Relaxed structures: Pb5CdSe6

In Pb5CdSe6, every Cd atom was replaced by Zn or Hg. Each began in the structure of Pb5CdSe6, and the atoms and the lattice relaxed within its symmetry.

Pb5CdSe6 (C2/m), relaxed in optPBE-vdW (VASP):
{"group": "C2/m", "cell": {"a": 7.566, "b": 13.06, "c": 7.575, "beta": 109.6}, "sites": [["Cd", "2d", 0, 0.5, 0.5], ["Pb", "2a", 0, 0, 0], ["Pb", "4g", 0, 0.3333, 0], ["Pb", "4h", 0, 0.1674, 0.5], ["Se", "4i", 0.2373, 0.5, 0.2519], ["Se", "8j", 0.2371, 0.3417, 0.7378]]}

Pb5CdSe6 (C2/m), relaxed in LDA (CP2K):
{"group": "C2/m", "cell": {"a": 7.277, "b": 12.583, "c": 7.296, "beta": 109.56}, "sites": [["Cd", "2d", 0, 0.5, 0.5], ["Pb", "2a", 0, 0, 0], ["Pb", "4g", 0, 0.3323, 0], ["Pb", "4h", 0, 0.1669, 0.5], ["Se", "4i", 0.2378, 0.5, 0.2531], ["Se", "8j", 0.2386, 0.3409, 0.7392]]}

Pb5ZnSe6 (C2/m), unstable to distortion according to a learned potential, relaxed in optPBE-vdW (VASP):
{"group": "C2/m", "cell": {"a": 7.534, "b": 12.881, "c": 7.548, "beta": 109.74}, "sites": [["Pb", "2a", 0, 0, 0], ["Pb", "4g", 0, 0.3334, 0], ["Pb", "4h", 0, 0.1678, 0.5], ["Se", "4i", 0.2321, 0.5, 0.249], ["Se", "8j", 0.2238, 0.3496, 0.725], ["Zn", "2d", 0, 0.5, 0.5]]}

Pb5ZnSe6 (C2/m), unstable to distortion according to a learned potential, relaxed in LDA (CP2K):
{"group": "C2/m", "cell": {"a": 7.228, "b": 12.416, "c": 7.251, "beta": 109.56}, "sites": [["Pb", "2a", 0, 0, 0], ["Pb", "4g", 0, 0.331, 0], ["Pb", "4h", 0, 0.1668, 0.5], ["Se", "4i", 0.2287, 0.5, 0.2535], ["Se", "8j", 0.2254, 0.349, 0.7264], ["Zn", "2d", 0, 0.5, 0.5]]}

Pb5HgSe6 (C2/m), unstable to distortion according to a learned potential, relaxed in optPBE-vdW (VASP):
{"group": "C2/m", "cell": {"a": 7.581, "b": 13.077, "c": 7.611, "beta": 109.78}, "sites": [["Hg", "2d", 0, 0.5, 0.5], ["Pb", "2a", 0, 0, 0], ["Pb", "4g", 0, 0.3329, 0], ["Pb", "4h", 0, 0.1666, 0.5], ["Se", "4i", 0.2424, 0.5, 0.2478], ["Se", "8j", 0.2403, 0.3392, 0.7409]]}

Pb5HgSe6 (C2/m), unstable to distortion according to a learned potential, relaxed in LDA (CP2K):
{"group": "C2/m", "cell": {"a": 7.276, "b": 12.586, "c": 7.313, "beta": 109.63}, "sites": [["Hg", "2d", 0, 0.5, 0.5], ["Pb", "2a", 0, 0, 0], ["Pb", "4g", 0, 0.3312, 0], ["Pb", "4h", 0, 0.1661, 0.5], ["Se", "4i", 0.2408, 0.5, 0.2506], ["Se", "8j", 0.2408, 0.3393, 0.7414]]}

Pb5ZnSe6 (C2/m), held on the lattice of Pb5CdSe6, relaxed in HSE06 (our DFT code):
{"group": "C2/m", "cell": {"a": 7.48, "b": 12.894, "c": 7.489, "beta": 109.6}, "sites": [["Pb", "2a", 0, 0, 0], ["Pb", "4g", 0, 0.3396, 0], ["Pb", "4h", 0, 0.1718, 0.5], ["Se", "4i", 0.2341, 0.5, 0.247], ["Se", "8j", 0.2215, 0.3515, 0.722], ["Zn", "2d", 0, 0.5, 0.5]]}

Pb5ZnSe6 (C2/m), held on the lattice of Pb5CdSe6, relaxed in PBEsol (our DFT code):
{"group": "C2/m", "cell": {"a": 7.386, "b": 12.757, "c": 7.402, "beta": 109.58}, "sites": [["Pb", "2a", 0, 0, 0], ["Pb", "4g", 0, 0.3338, 0], ["Pb", "4h", 0, 0.1681, 0.5], ["Se", "4i", 0.23, 0.5, 0.2523], ["Se", "8j", 0.2229, 0.3508, 0.724], ["Zn", "2d", 0, 0.5, 0.5]]}

Pb5ZnSe6 (C2/m), held on the lattice of Pb5CdSe6, relaxed in r2SCAN (our DFT code):
{"group": "C2/m", "cell": {"a": 7.485, "b": 12.904, "c": 7.492, "beta": 109.58}, "sites": [["Pb", "2a", 0, 0, 0], ["Pb", "4g", 0, 0.3387, 0], ["Pb", "4h", 0, 0.1713, 0.5], ["Se", "4i", 0.2333, 0.5, 0.2473], ["Se", "8j", 0.2208, 0.352, 0.7213], ["Zn", "2d", 0, 0.5, 0.5]]}

Pb5ZnSe6 (C2/m), held on the lattice of Pb5CdSe6, relaxed in optPBE-vdW (VASP):
{"group": "C2/m", "cell": {"a": 7.566, "b": 13.06, "c": 7.576, "beta": 109.6}, "sites": [["Pb", "2a", 0, 0, 0], ["Pb", "4g", 0, 0.3362, 0], ["Pb", "4h", 0, 0.1694, 0.5], ["Se", "4i", 0.2332, 0.5, 0.2494], ["Se", "8j", 0.2234, 0.3502, 0.7244], ["Zn", "2d", 0, 0.5, 0.5]]}

Pb5ZnSe6 (C2/m), held on the lattice of Pb5CdSe6, relaxed in LDA (CP2K):
{"group": "C2/m", "cell": {"a": 7.277, "b": 12.584, "c": 7.296, "beta": 109.56}, "sites": [["Pb", "2a", 0, 0, 0], ["Pb", "4g", 0, 0.3335, 0], ["Pb", "4h", 0, 0.1681, 0.5], ["Se", "4i", 0.2299, 0.5, 0.2534], ["Se", "8j", 0.2248, 0.3497, 0.7257], ["Zn", "2d", 0, 0.5, 0.5]]}
